Computed properties of Ge2BiIn3Te8 (Pm)

Ge2BiIn3Te8 was derived from Ge2BiSb3Te8 (Pm; itself made from GeSb2Te4 by substitution) by replacing Sb by In.

How was it computed?
r2SCAN: meta-GGA DFT (VASP), gave the structure
PBEsol: plane-wave DFT (VASP), relaxed for itself
PET-OMAD-S: machine-learned potential, relaxed for itself

Computing times, on virtual CPUs of a shared Intel Xeon server
Method | k-points | One run
r2SCAN (VASP) | 5×8×3 | not given
r2SCAN (GPAW) | 5×8×3 | 5.5 min on 8 CPUs
PBEsol (VASP) | 5×8×3 | not given
revTPSS (VASP) | 5×8×3 | not given
HSE06 (VASP) | 3×5×2 | not given
PET-OMAD-S | n/a | under 1 s on 1 CPU
One run is the wall time to compute the 14-atom cell from scratch, at fixed geometry with those k-points, plus any analysis of its bands, orbitals and charges, which differs between methods.

A machine-learned potential finds that this structure, once disturbed, distorts and gains at least 26 meV per atom. The density of states is a broadened average over interpolated bands, and can be 20% or more from the value at the Fermi level itself.

Where are the atoms?
The crystal is monoclinic (Pm). Its primitive cell in fractional coordinates:
a, b, c = 7.23, 4.171, 14.44 Å; α, β, γ = 90°, 95.41°, 90°
Ge 0.0049 0 0.0084
Ge 0.5043 0.5 0.0054
In 0.841 0 0.572
In 0.6287 0.5 0.4201
In 0.372 0.5 0.5804
Te 0.4563 0 0.2958
Te 0.5462 0 0.691
Te 0.3033 0 0.8981
Te 0.7051 0 0.1237
Te 0.9429 0.5 0.2956
Te 0.0419 0.5 0.6747
Te 0.8106 0.5 0.8981
Te 0.2019 0.5 0.1208
Bi 0.141 0 0.4159

What does the calculation predict?
Property | r2SCAN | PBEsol | PET-OMAD-S
Formation energy (eV/atom) | −0.081 | −0.062 | −0.077
Volume per atom (Å³) | 30.96 | 28.98 | 29.00
Density of states within 0.4 eV of E_F (states/eV per atom) | 0.48 | 0.54 | n/a

It has no band gap in r2SCAN, and the states at the Fermi level are mainly Te p.

What is known of its stability?
At 0 K, PET-OMAD-S finds almost no stiffness against one strain.